Relaxed structures: TiZr3S6Se2

In TiZr3S6Se2, every Ti atom was replaced by Hf or Pt. Each began in the structure of TiZr3S6Se2, and the atoms and the lattice relaxed within its symmetry.

TiZr3S6Se2 (R-3m), relaxed in vdW-DF2 (VASP):
{"group": "R-3m", "cell": {"a": 7.673, "c": 17.758}, "sites": [["S", "18h", 0.0256, 0.5128, 0.2488], ["Se", "6c", 0, 0, 0.2405], ["Ti", "3b", 0, 0, 0.5], ["Zr", "9e", 0, 0.5, 0]]}

TiZr3S6Se2 (R-3m), relaxed in r2SCANh (VASP):
{"group": "R-3m", "cell": {"a": 7.491, "c": 17.362}, "sites": [["S", "18h", 0.0246, 0.5123, 0.2481], ["Se", "6c", 0, 0, 0.2413], ["Ti", "3b", 0, 0, 0.5], ["Zr", "9e", 0, 0.5, 0]]}

TiZr3S6Se2 (R-3m), relaxed in HSE06 (VASP):
{"group": "R-3m", "cell": {"a": 7.485, "c": 17.325}, "sites": [["S", "18h", 0.0254, 0.5127, 0.248], ["Se", "6c", 0, 0, 0.2413], ["Ti", "3b", 0, 0, 0.5], ["Zr", "9e", 0, 0.5, 0]]}

TiZr3S6Se2 (R-3m), relaxed in WC (SIESTA):
{"group": "R-3m", "cell": {"a": 7.394, "c": 17.062}, "sites": [["S", "18h", 0.0178, 0.5089, 0.2475], ["Se", "6c", 0, 0, 0.2376], ["Ti", "3b", 0, 0, 0.5], ["Zr", "9e", 0, 0.5, 0]]}

HfZr3S6Se2 (R-3m), relaxed in PBEsol (VASP):
{"group": "R-3m", "cell": {"a": 7.387, "c": 17.632}, "sites": [["Hf", "3b", 0, 0, 0.5], ["S", "18h", 0.0129, 0.5064, 0.2506], ["Se", "6c", 0, 0, 0.2414], ["Zr", "9e", 0, 0.5, 0]]}

HfZr3S6Se2 (R-3m), relaxed in r2SCANh (VASP):
{"group": "R-3m", "cell": {"a": 7.502, "c": 17.881}, "sites": [["Hf", "3b", 0, 0, 0.5], ["S", "18h", 0.0188, 0.5094, 0.2513], ["Se", "6c", 0, 0, 0.244], ["Zr", "9e", 0, 0.5, 0]]}

HfZr3S6Se2 (R-3m), relaxed in HSE06 (VASP):
{"group": "R-3m", "cell": {"a": 7.497, "c": 17.885}, "sites": [["Hf", "3b", 0, 0, 0.5], ["S", "18h", 0.0192, 0.5096, 0.2515], ["Se", "6c", 0, 0, 0.2442], ["Zr", "9e", 0, 0.5, 0]]}

HfZr3S6Se2 (R-3m), relaxed in WC (SIESTA):
{"group": "R-3m", "cell": {"a": 7.401, "c": 17.641}, "sites": [["Hf", "3b", 0, 0, 0.5], ["S", "18h", 0.0124, 0.5062, 0.2506], ["Se", "6c", 0, 0, 0.241], ["Zr", "9e", 0, 0.5, 0]]}

PtZr3S6Se2 (R-3m), relaxed in PBEsol (VASP):
{"group": "R-3m", "cell": {"a": 7.385, "c": 16.947}, "sites": [["Pt", "3b", 0, 0, 0.5], ["S", "18h", 0.0169, 0.5085, 0.2454], ["Se", "6c", 0, 0, 0.239], ["Zr", "9e", 0, 0.5, 0]]}

PtZr3S6Se2 (R-3m), relaxed in vdW-DF2 (VASP):
{"group": "R-3m", "cell": {"a": 7.681, "c": 17.767}, "sites": [["Pt", "3b", 0, 0, 0.5], ["S", "18h", 0.0219, 0.511, 0.2484], ["Se", "6c", 0, 0, 0.2414], ["Zr", "9e", 0, 0.5, 0]]}

PtZr3S6Se2 (R-3m), relaxed in r2SCANh (VASP):
{"group": "R-3m", "cell": {"a": 7.503, "c": 17.235}, "sites": [["Pt", "3b", 0, 0, 0.5], ["S", "18h", 0.0247, 0.5123, 0.2464], ["Se", "6c", 0, 0, 0.2416], ["Zr", "9e", 0, 0.5, 0]]}

PtZr3S6Se2 (R-3m), relaxed in WC (SIESTA):
{"group": "R-3m", "cell": {"a": 7.404, "c": 16.944}, "sites": [["Pt", "3b", 0, 0, 0.5], ["S", "18h", 0.0149, 0.5075, 0.246], ["Se", "6c", 0, 0, 0.2386], ["Zr", "9e", 0, 0.5, 0]]}

HfZr3S6Se2 (R-3m), held on the lattice of TiZr3S6Se2, relaxed in r2SCAN (VASP):
{"group": "R-3m", "cell": {"a": 7.501, "c": 17.391}, "sites": [["Hf", "3b", 0, 0, 0.5], ["S", "18h", 0.0155, 0.5078, 0.2507], ["Se", "6c", 0, 0, 0.2412], ["Zr", "9e", 0, 0.5, 0]]}

HfZr3S6Se2 (R-3m), held on the lattice of TiZr3S6Se2, relaxed in PBEsol (VASP):
{"group": "R-3m", "cell": {"a": 7.371, "c": 17.046}, "sites": [["Hf", "3b", 0, 0, 0.5], ["S", "18h", 0.0087, 0.5043, 0.25], ["Se", "6c", 0, 0, 0.2381], ["Zr", "9e", 0, 0.5, 0]]}

HfZr3S6Se2 (R-3m), held on the lattice of TiZr3S6Se2, relaxed in r2SCANh (VASP):
{"group": "R-3m", "cell": {"a": 7.491, "c": 17.363}, "sites": [["Hf", "3b", 0, 0, 0.5], ["S", "18h", 0.0155, 0.5077, 0.2508], ["Se", "6c", 0, 0, 0.2413], ["Zr", "9e", 0, 0.5, 0]]}

HfZr3S6Se2 (R-3m), held on the lattice of TiZr3S6Se2, relaxed in HSE06 (VASP):
{"group": "R-3m", "cell": {"a": 7.485, "c": 17.326}, "sites": [["Hf", "3b", 0, 0, 0.5], ["S", "18h", 0.0156, 0.5078, 0.2509], ["Se", "6c", 0, 0, 0.2413], ["Zr", "9e", 0, 0.5, 0]]}

HfZr3S6Se2 (R-3m), held on the lattice of TiZr3S6Se2, relaxed in WC (SIESTA):
{"group": "R-3m", "cell": {"a": 7.393, "c": 17.061}, "sites": [["Hf", "3b", 0, 0, 0.5], ["S", "18h", 0.0086, 0.5043, 0.25], ["Se", "6c", 0, 0, 0.2378], ["Zr", "9e", 0, 0.5, 0]]}
